Monoclinic SrAg2GeS3Se from first principles

This crystal was built from SrAg2GeS3Se (P1) by rearranging the S and Se atoms into a pattern of space group P2.

Method
Structure relaxed by HSE06 in the program VASP. Relaxed separately: r2SCAN (VASP) and the machine-learned potential PET-MAD-S 1.6.

Computing times, on virtual CPUs of a shared Intel Xeon server
Method | k-points | One run
HSE06 (VASP) | 3×3×2 | 16 min on 16 CPUs
r2SCAN (VASP) | 4×4×3 | 3.6 min on 6 CPUs
mBJ (VASP) | 4×4×3 | 6.2 min on 2 CPUs
M06-SX (VASP) | 2×2×2 | 4.5 min on 16 CPUs
PET-MAD-S 1.6 | n/a | under 1 s on 1 CPU
One run is the wall time to compute the 16-atom cell from scratch, at fixed geometry with those k-points, plus any analysis of its bands, orbitals and charges, which differs between methods. Semilocal runs correct the energies, forces and stresses of HSE06 (VASP) for a coarse k-mesh, and a single run's time leaves them out.

The formation energy's elemental references include the S8 molecule. The HSE06 k-mesh is coarse, which can put its gap about 0.05 eV off.

Structure
The crystal is monoclinic (P2). Its primitive cell in fractional coordinates:
a, b, c = 6.868, 7.055, 7.806 Å; α, β, γ = 90°, 90°, 89.59°
S 0.2029 0.3195 0.1182
S 0.6993 0.8174 0.6324
S 0.3256 0.1851 0.6324
S 0.822 0.683 0.1182
S 0.7005 0.1818 0.9574
S 0.3244 0.8206 0.9574
Se 0.2036 0.6975 0.4519
Se 0.8213 0.3049 0.4519
Ge 0.5125 0.0012 0.7946
Ge 0.0125 0.5012 0.2782
Sr 0.0125 0.5012 0.7946
Sr 0.5125 0.0012 0.2879
Ag 0.0125 0.0012 0.9975
Ag 0.5125 0.5012 0.5247
Ag 0.0125 0.0012 0.5984
Ag 0.5125 0.5012 0.0787

Properties
Property | HSE06 | r2SCAN | PET-MAD-S 1.6
Band gap (eV) | 1.27 | 0.69 | n/a
Formation energy (eV/atom) | −0.826 | −0.864 | −0.880
Volume per atom (Å³) | 23.64 | 23.44 | 23.42
Bulk modulus (GPa) | n/a | n/a | 41

In HSE06 the gap is direct in this ordered cell; the valence edge is mainly S p and Ag d. PBEsol in the program VASP disagrees on the band gap, giving 0.17 eV. vdW-DF3-opt2 typically makes a semiconductor's gap 1.2 eV too narrow. VdW-DF3-opt2 in the program Quantum ESPRESSO disagrees on the band gap, giving 0.19 eV.

Stability
At 0 K, PET-MAD-S 1.6 finds no imaginary vibration in a supercell of 32 atoms.